Relaxed structures: HfCrN

In HfCrN, every Cr atom was replaced by Al, Ti or W. Each began in the structure of HfCrN, and the atoms and the lattice relaxed within its symmetry.

HfCrN (P4/nmm), relaxed in LDA (VASP):
{"group": "P4/nmm", "origin": 2, "cell": {"a": 3.071, "c": 7.204}, "sites": [["Cr", "2c", 0.25, 0.25, 0.9254], ["Hf", "2c", 0.25, 0.25, 0.3336], ["N", "2c", 0.25, 0.25, 0.6444]]}

HfCrN (P4/nmm), relaxed in BEEF-vdW (VASP):
{"group": "P4/nmm", "origin": 2, "cell": {"a": 3.118, "c": 7.394}, "sites": [["Cr", "2c", 0.25, 0.25, 0.9246], ["Hf", "2c", 0.25, 0.25, 0.3305], ["N", "2c", 0.25, 0.25, 0.6417]]}

HfAlN (P4/nmm), relaxed in PBEsol (our DFT code):
{"group": "P4/nmm", "origin": 2, "cell": {"a": 3.141, "c": 8.079}, "sites": [["Al", "2c", 0.25, 0.25, 0.8926], ["Hf", "2c", 0.25, 0.25, 0.349], ["N", "2c", 0.25, 0.25, 0.621]]}

HfAlN (P4/nmm), relaxed in LDA (VASP):
{"group": "P4/nmm", "origin": 2, "cell": {"a": 3.117, "c": 8.019}, "sites": [["Al", "2c", 0.25, 0.25, 0.8914], ["Hf", "2c", 0.25, 0.25, 0.3501], ["N", "2c", 0.25, 0.25, 0.6214]]}

HfAlN (P4/nmm), relaxed in BEEF-vdW (VASP):
{"group": "P4/nmm", "origin": 2, "cell": {"a": 3.163, "c": 8.125}, "sites": [["Al", "2c", 0.25, 0.25, 0.8951], ["Hf", "2c", 0.25, 0.25, 0.346], ["N", "2c", 0.25, 0.25, 0.6199]]}

HfAlN (P4/nmm), relaxed in r2SCAN+rVV10 (our DFT code):
{"group": "P4/nmm", "origin": 2, "cell": {"a": 3.151, "c": 7.957}, "sites": [["Al", "2c", 0.25, 0.25, 0.8973], ["Hf", "2c", 0.25, 0.25, 0.3435], ["N", "2c", 0.25, 0.25, 0.6226]]}

HfAlN (P4/nmm), relaxed in HSE06 (our DFT code):
{"group": "P4/nmm", "origin": 2, "cell": {"a": 3.152, "c": 8.123}, "sites": [["Al", "2c", 0.25, 0.25, 0.8926], ["Hf", "2c", 0.25, 0.25, 0.347], ["N", "2c", 0.25, 0.25, 0.6196]]}

HfTiN (P4/nmm), relaxed in PBEsol (our DFT code):
{"group": "P4/nmm", "origin": 2, "cell": {"a": 3.184, "c": 7.938}, "sites": [["Hf", "2c", 0.25, 0.25, 0.3622], ["N", "2c", 0.25, 0.25, 0.6408], ["Ti", "2c", 0.25, 0.25, 0.902]]}

HfTiN (P4/nmm), relaxed in LDA (VASP):
{"group": "P4/nmm", "origin": 2, "cell": {"a": 3.153, "c": 7.889}, "sites": [["Hf", "2c", 0.25, 0.25, 0.3621], ["N", "2c", 0.25, 0.25, 0.6402], ["Ti", "2c", 0.25, 0.25, 0.9026]]}

HfTiN (P4/nmm), relaxed in BEEF-vdW (VASP):
{"group": "P4/nmm", "origin": 2, "cell": {"a": 3.214, "c": 8.002}, "sites": [["Hf", "2c", 0.25, 0.25, 0.3607], ["N", "2c", 0.25, 0.25, 0.6388], ["Ti", "2c", 0.25, 0.25, 0.9029]]}

HfTiN (P4/nmm), relaxed in r2SCAN+rVV10 (our DFT code):
{"group": "P4/nmm", "origin": 2, "cell": {"a": 3.202, "c": 7.928}, "sites": [["Hf", "2c", 0.25, 0.25, 0.3602], ["N", "2c", 0.25, 0.25, 0.6392], ["Ti", "2c", 0.25, 0.25, 0.9029]]}

HfTiN (P4/nmm), relaxed in HSE06 (our DFT code):
{"group": "P4/nmm", "origin": 2, "cell": {"a": 3.206, "c": 7.94}, "sites": [["Hf", "2c", 0.25, 0.25, 0.3635], ["N", "2c", 0.25, 0.25, 0.6432], ["Ti", "2c", 0.25, 0.25, 0.9015]]}

HfWN (P4/nmm), relaxed in PBEsol (our DFT code):
{"group": "P4/nmm", "origin": 2, "cell": {"a": 3.187, "c": 7.694}, "sites": [["Hf", "2c", 0.25, 0.25, 0.3438], ["N", "2c", 0.25, 0.25, 0.6328], ["W", "2c", 0.25, 0.25, 0.9132]]}

HfWN (P4/nmm), relaxed in LDA (VASP):
{"group": "P4/nmm", "origin": 2, "cell": {"a": 3.16, "c": 7.651}, "sites": [["Hf", "2c", 0.25, 0.25, 0.3453], ["N", "2c", 0.25, 0.25, 0.6325], ["W", "2c", 0.25, 0.25, 0.9136]]}

HfWN (P4/nmm), relaxed in BEEF-vdW (VASP):
{"group": "P4/nmm", "origin": 2, "cell": {"a": 3.208, "c": 7.813}, "sites": [["Hf", "2c", 0.25, 0.25, 0.3409], ["N", "2c", 0.25, 0.25, 0.63], ["W", "2c", 0.25, 0.25, 0.9128]]}

HfWN (P4/nmm), relaxed in r2SCAN+rVV10 (our DFT code):
{"group": "P4/nmm", "origin": 2, "cell": {"a": 3.188, "c": 7.75}, "sites": [["Hf", "2c", 0.25, 0.25, 0.3404], ["N", "2c", 0.25, 0.25, 0.6305], ["W", "2c", 0.25, 0.25, 0.9133]]}

HfWN (P4/nmm), relaxed in HSE06 (our DFT code):
{"group": "P4/nmm", "origin": 2, "cell": {"a": 3.191, "c": 7.764}, "sites": [["Hf", "2c", 0.25, 0.25, 0.3408], ["N", "2c", 0.25, 0.25, 0.631], ["W", "2c", 0.25, 0.25, 0.9139]]}

HfTiN (P4/nmm), held on the lattice of HfCrN, relaxed in r2SCAN (our DFT code):
{"group": "P4/nmm", "origin": 2, "cell": {"a": 3.103, "c": 7.367}, "sites": [["Hf", "2c", 0.25, 0.25, 0.3473], ["N", "2c", 0.25, 0.25, 0.6392], ["Ti", "2c", 0.25, 0.25, 0.9166]]}

HfTiN (P4/nmm), held on the lattice of HfCrN, relaxed in PBEsol (our DFT code):
{"group": "P4/nmm", "origin": 2, "cell": {"a": 3.097, "c": 7.265}, "sites": [["Hf", "2c", 0.25, 0.25, 0.3487], ["N", "2c", 0.25, 0.25, 0.6429], ["Ti", "2c", 0.25, 0.25, 0.9204]]}

HfTiN (P4/nmm), held on the lattice of HfCrN, relaxed in LDA (VASP):
{"group": "P4/nmm", "origin": 2, "cell": {"a": 3.071, "c": 7.204}, "sites": [["Hf", "2c", 0.25, 0.25, 0.3478], ["N", "2c", 0.25, 0.25, 0.643], ["Ti", "2c", 0.25, 0.25, 0.9244]]}

HfTiN (P4/nmm), held on the lattice of HfCrN, relaxed in BEEF-vdW (VASP):
{"group": "P4/nmm", "origin": 2, "cell": {"a": 3.118, "c": 7.394}, "sites": [["Hf", "2c", 0.25, 0.25, 0.348], ["N", "2c", 0.25, 0.25, 0.6396], ["Ti", "2c", 0.25, 0.25, 0.9172]]}

HfTiN (P4/nmm), held on the lattice of HfCrN, relaxed in r2SCAN+rVV10 (our DFT code):
{"group": "P4/nmm", "origin": 2, "cell": {"a": 3.097, "c": 7.342}, "sites": [["Hf", "2c", 0.25, 0.25, 0.3469], ["N", "2c", 0.25, 0.25, 0.6394], ["Ti", "2c", 0.25, 0.25, 0.9176]]}

HfTiN (P4/nmm), held on the lattice of HfCrN, relaxed in HSE06 (our DFT code):
{"group": "P4/nmm", "origin": 2, "cell": {"a": 3.092, "c": 7.368}, "sites": [["Hf", "2c", 0.25, 0.25, 0.3521], ["N", "2c", 0.25, 0.25, 0.6414], ["Ti", "2c", 0.25, 0.25, 0.9102]]}
